Computed properties of Co8Fe4Si3Ge (Pm-3m)

Co8Fe4Si3Ge was modelled from Co2FeSi (Fm-3m) by replacing 25% of the Si by Ge in an ordered pattern.

We optimised the atoms and lattice with plane-wave PBEsol in VASP, keeping the symmetry. We then ran OFR2 (VASP) on the result. For comparison we relaxed it with LAK (VASP).

Computing times, on virtual CPUs of a shared Intel Xeon server
Method | k-points | One run
PBEsol (VASP) | 6×6×6 | not given
LAK (VASP) | 6×6×6 | not given
OFR2 (VASP) | 6×6×6 | not given
PBEsol+DMFT (w2dynamics) | 8×8×8 | 9.5 min on 16 CPUs
One run is the wall time to compute the 16-atom cell from scratch, at fixed geometry with those k-points, plus any analysis of its bands, orbitals and charges, which differs between methods. DMFT's k-points and times are for primitive cells, which can have fewer atoms, and one run covers its bands and all the iterations of its loop.

The orbital moments come from the runs for the magnetic anisotropy, which add spin-orbit coupling to each method's collinear density on a finer k-mesh than the one listed (in the first method, 8×8×8), with the spins along a cube axis. The element is Fe. Such a moment is a mean over its atoms, is positive along an atom's spin, and counts only what lies near the atom, in a way that differs between programs. In tests, PBEsol's were about right for Ni, but 25 to 40% below the measured ones for Fe and Co. OFR2 is an orbital-free form of r2SCAN, made for metals, which takes the density's Laplacian in place of the kinetic energy density. The spins were started parallel, and another order may lie lower.

data_Co8Fe4Si3Ge
_symmetry_space_group_name_H-M 'Pm-3m'
_symmetry_Int_Tables_number 221
_cell_length_a 5.57
_cell_length_b 5.57
_cell_length_c 5.57
_cell_angle_alpha 90
_cell_angle_beta 90
_cell_angle_gamma 90
loop_
_atom_site_label
_atom_site_fract_x
_atom_site_fract_y
_atom_site_fract_z
Ge1 0.5 0.5 0.5
Si1 0 0 0.5
Fe1 0 0 0
Fe2 0 0.5 0.5
Co1 0.2472 0.2472 0.2472

Property | PBEsol | LAK | OFR2
Formation energy (eV/atom) | −0.348 | −0.321 | n/a
Spin moment per atom (μB) | 1.30 | 1.50 | 1.43
Volume per atom (Å³) | 10.80 | 11.58 | n/a
Orbital moment of the most magnetic element (μB) | 0.069 | n/a | n/a

It has no band gap in PBEsol, and the states at the Fermi level are mainly Co d and Fe d. Dynamical mean-field theory (PBEsol+DMFT in w2dynamics; U = 7.3 eV and J = 0.88 eV on Co d; U = 6.6 eV and J = 0.82 eV on Fe d) describes the paramagnet at 600 K. Such results depend on U and J. The paramagnet is a bad metal, in which d electrons of Fe scatter too strongly to form quasiparticles, so it has no mass enhancement. It has unscreened d moments of up to 2.5 μB.